Relaxed structures: NiAl4

Films of NiAl4 with (001) faces were cut to different thicknesses. Each has the bulk's composition, and bare surfaces. The in-plane lattice was held at the bulk's, and all atoms relaxed.

NiAl4 (I4/m), relaxed in PBE (VASP):
{"group": "I4/m", "cell": {"a": 6.158, "c": 3.871}, "sites": [["Al", "8h", 0.1061, 0.2959, 0], ["Ni", "2b", 0, 0, 0.5]]}

The (001) surface of NiAl4 (I4/m), 3.9 Å film, relaxed in PBE (VASP):
10
Lattice="6.158 0 0 0 6.158 0 0 0 14.9354" pbc="T T F"
Al 2.085 0.994 6.404
Al 5.164 2.085 6.404
Al 0.994 4.073 6.404
Al 4.073 5.164 6.404
Ni 0 0 7.468
Ni 3.079 3.079 7.468
Al 4.073 0.994 8.531
Al 0.994 2.085 8.531
Al 5.164 4.073 8.531
Al 2.085 5.164 8.531

The (001) surface of NiAl4 (I4/m), 5.8 Å film, relaxed in PBE (VASP):
15
Lattice="6.158 0 0 0 6.158 0 0 0 16.8708" pbc="T T F"
Al 2.229 1.223 6.317
Al 4.935 2.229 6.317
Al 1.223 3.929 6.317
Al 3.929 4.935 6.317
Ni 0 0 7.083
Al 4.197 0.747 8.435
Al 0.747 1.961 8.435
Ni 3.079 3.079 8.435
Al 5.411 4.197 8.435
Al 1.961 5.411 8.435
Ni 0 0 9.788
Al 2.229 1.223 10.554
Al 4.935 2.229 10.554
Al 1.223 3.929 10.554
Al 3.929 4.935 10.554

The (001) surface of NiAl4 (I4/m), 7.7 Å film, relaxed in PBE (VASP):
20
Lattice="6.158 0 0 0 6.158 0 0 0 18.8061" pbc="T T F"
Al 2.033 0.779 6.014
Al 5.379 2.033 6.014
Al 0.779 4.125 6.014
Al 4.125 5.379 6.014
Ni 0 0 7.062
Al 4.131 0.967 8.288
Al 0.967 2.027 8.288
Al 5.191 4.131 8.288
Al 2.027 5.191 8.288
Ni 3.079 3.079 9.182
Ni 0 0 9.624
Al 2.112 1.052 10.519
Al 5.106 2.112 10.519
Al 1.052 4.046 10.519
Al 4.046 5.106 10.519
Ni 3.079 3.079 11.745
Al 3.858 1.046 12.792
Al 1.046 2.3 12.792
Al 5.112 3.858 12.792
Al 2.3 5.112 12.792

The (001) surface of NiAl4 (I4/m), 9.7 Å film, relaxed in PBE (VASP):
25
Lattice="6.158 0 0 0 6.158 0 0 0 20.7415" pbc="T T F"
Al 2.083 0.92 6.065
Al 5.238 2.083 6.065
Al 0.92 4.075 6.065
Al 4.075 5.238 6.065
Ni 0 0 7.096
Al 4.161 0.86 8.284
Al 0.86 1.997 8.284
Al 5.298 4.161 8.284
Al 1.997 5.298 8.284
Ni 3.079 3.079 8.957
Ni 0 0 10.371
Al 2.333 1.144 10.371
Al 5.014 2.333 10.371
Al 1.144 3.825 10.371
Al 3.825 5.014 10.371
Ni 3.079 3.079 11.784
Al 4.161 0.86 12.457
Al 0.86 1.997 12.457
Al 5.298 4.161 12.457
Al 1.997 5.298 12.457
Ni 0 0 13.645
Al 2.083 0.92 14.676
Al 5.238 2.083 14.676
Al 0.92 4.075 14.676
Al 4.075 5.238 14.676
